Relaxed structures: SrPt2ZnIn

In SrPt2ZnIn, every In atom was replaced by Mg, Ga or Cd. Each began in the structure of SrPt2ZnIn, and the atoms and the lattice relaxed within its symmetry.

SrPt2ZnIn (I-4m2), relaxed in optPBE-vdW (VASP):
{"group": "I-4m2", "cell": {"a": 4.307, "c": 11.981}, "sites": [["In", "2d", 0, 0.5, 0.75], ["Pt", "4e", 0, 0, 0.3885], ["Sr", "2a", 0, 0, 0], ["Zn", "2c", 0, 0.5, 0.25]]}

SrPt2ZnIn (I-4m2), relaxed in LDA (SIESTA):
{"group": "I-4m2", "cell": {"a": 4.179, "c": 11.645}, "sites": [["In", "2d", 0, 0.5, 0.75], ["Pt", "4e", 0, 0, 0.3894], ["Sr", "2a", 0, 0, 0], ["Zn", "2c", 0, 0.5, 0.25]]}

SrPt2ZnMg (I-4m2), relaxed in optPBE-vdW (VASP):
{"group": "I-4m2", "cell": {"a": 4.226, "c": 11.851}, "sites": [["Mg", "2d", 0, 0.5, 0.75], ["Pt", "4e", 0, 0, 0.3863], ["Sr", "2a", 0, 0, 0], ["Zn", "2c", 0, 0.5, 0.25]]}

SrPt2ZnMg (I-4m2), relaxed in r2SCAN+SOC (our DFT code):
{"group": "I-4m2", "cell": {"a": 4.202, "c": 11.566}, "sites": [["Mg", "2d", 0, 0.5, 0.75], ["Pt", "4e", 0, 0, 0.3863], ["Sr", "2a", 0, 0, 0], ["Zn", "2c", 0, 0.5, 0.25]]}

SrPt2ZnMg (I-4m2), relaxed in LDA (SIESTA):
{"group": "I-4m2", "cell": {"a": 4.122, "c": 11.456}, "sites": [["Mg", "2d", 0, 0.5, 0.75], ["Pt", "4e", 0, 0, 0.387], ["Sr", "2a", 0, 0, 0], ["Zn", "2c", 0, 0.5, 0.25]]}

SrPt2ZnGa (I-4m2), relaxed in r2SCAN (our DFT code):
{"group": "I-4m2", "cell": {"a": 4.244, "c": 11.037}, "sites": [["Ga", "2d", 0, 0.5, 0.75], ["Pt", "4e", 0, 0, 0.3777], ["Sr", "2a", 0, 0, 0], ["Zn", "2c", 0, 0.5, 0.25]]}

SrPt2ZnGa (I-4m2), relaxed in PBEsol (our DFT code):
{"group": "I-4m2", "cell": {"a": 4.201, "c": 11.036}, "sites": [["Ga", "2d", 0, 0.5, 0.75], ["Pt", "4e", 0, 0, 0.3794], ["Sr", "2a", 0, 0, 0], ["Zn", "2c", 0, 0.5, 0.25]]}

SrPt2ZnGa (I-4m2), relaxed in optPBE-vdW (VASP):
{"group": "I-4m2", "cell": {"a": 4.28, "c": 11.282}, "sites": [["Ga", "2d", 0, 0.5, 0.75], ["Pt", "4e", 0, 0, 0.3791], ["Sr", "2a", 0, 0, 0], ["Zn", "2c", 0, 0.5, 0.25]]}

SrPt2ZnGa (I-4m2), relaxed in r2SCAN+SOC (our DFT code):
{"group": "I-4m2", "cell": {"a": 4.246, "c": 10.98}, "sites": [["Ga", "2d", 0, 0.5, 0.75], ["Pt", "4e", 0, 0, 0.3784], ["Sr", "2a", 0, 0, 0], ["Zn", "2c", 0, 0.5, 0.25]]}

SrPt2ZnGa (I-4m2), relaxed in LDA (SIESTA):
{"group": "I-4m2", "cell": {"a": 4.169, "c": 10.88}, "sites": [["Ga", "2d", 0, 0.5, 0.75], ["Pt", "4e", 0, 0, 0.3796], ["Sr", "2a", 0, 0, 0], ["Zn", "2c", 0, 0.5, 0.25]]}

SrPt2ZnCd (I-4m2), relaxed in PBEsol (our DFT code) (doubtful: two programs disagree under PBEsol):
{"group": "I-4m2", "cell": {"a": 4.214, "c": 11.683}, "sites": [["Cd", "2d", 0, 0.5, 0.75], ["Pt", "4e", 0, 0, 0.39], ["Sr", "2a", 0, 0, 0], ["Zn", "2c", 0, 0.5, 0.25]]}

SrPt2ZnCd (I-4m2), relaxed in optPBE-vdW (VASP):
{"group": "I-4m2", "cell": {"a": 4.287, "c": 12.023}, "sites": [["Cd", "2d", 0, 0.5, 0.75], ["Pt", "4e", 0, 0, 0.391], ["Sr", "2a", 0, 0, 0], ["Zn", "2c", 0, 0.5, 0.25]]}

SrPt2ZnCd (I-4m2), relaxed in r2SCAN+SOC (our DFT code):
{"group": "I-4m2", "cell": {"a": 4.266, "c": 11.65}, "sites": [["Cd", "2d", 0, 0.5, 0.75], ["Pt", "4e", 0, 0, 0.3895], ["Sr", "2a", 0, 0, 0], ["Zn", "2c", 0, 0.5, 0.25]]}

SrPt2ZnCd (I-4m2), relaxed in LDA (SIESTA):
{"group": "I-4m2", "cell": {"a": 4.17, "c": 11.548}, "sites": [["Cd", "2d", 0, 0.5, 0.75], ["Pt", "4e", 0, 0, 0.3901], ["Sr", "2a", 0, 0, 0], ["Zn", "2c", 0, 0.5, 0.25]]}

SrPt2ZnCd (I-4m2), held on the lattice of SrPt2ZnIn, relaxed in r2SCAN (our DFT code):
{"group": "I-4m2", "cell": {"a": 4.272, "c": 11.724}, "sites": [["Cd", "2d", 0, 0.5, 0.75], ["Pt", "4e", 0, 0, 0.3893], ["Sr", "2a", 0, 0, 0], ["Zn", "2c", 0, 0.5, 0.25]]}

SrPt2ZnCd (I-4m2), held on the lattice of SrPt2ZnIn, relaxed in PBEsol (our DFT code):
{"group": "I-4m2", "cell": {"a": 4.229, "c": 11.704}, "sites": [["Cd", "2d", 0, 0.5, 0.75], ["Pt", "4e", 0, 0, 0.3899], ["Sr", "2a", 0, 0, 0], ["Zn", "2c", 0, 0.5, 0.25]]}

SrPt2ZnCd (I-4m2), held on the lattice of SrPt2ZnIn, relaxed in optPBE-vdW (VASP):
{"group": "I-4m2", "cell": {"a": 4.307, "c": 11.98}, "sites": [["Cd", "2d", 0, 0.5, 0.75], ["Pt", "4e", 0, 0, 0.3906], ["Sr", "2a", 0, 0, 0], ["Zn", "2c", 0, 0.5, 0.25]]}

SrPt2ZnCd (I-4m2), held on the lattice of SrPt2ZnIn, relaxed in r2SCAN+SOC (our DFT code):
{"group": "I-4m2", "cell": {"a": 4.279, "c": 11.654}, "sites": [["Cd", "2d", 0, 0.5, 0.75], ["Pt", "4e", 0, 0, 0.3893], ["Sr", "2a", 0, 0, 0], ["Zn", "2c", 0, 0.5, 0.25]]}

SrPt2ZnCd (I-4m2), held on the lattice of SrPt2ZnIn, relaxed in LDA (SIESTA):
{"group": "I-4m2", "cell": {"a": 4.179, "c": 11.644}, "sites": [["Cd", "2d", 0, 0.5, 0.75], ["Pt", "4e", 0, 0, 0.3905], ["Sr", "2a", 0, 0, 0], ["Zn", "2c", 0, 0.5, 0.25]]}
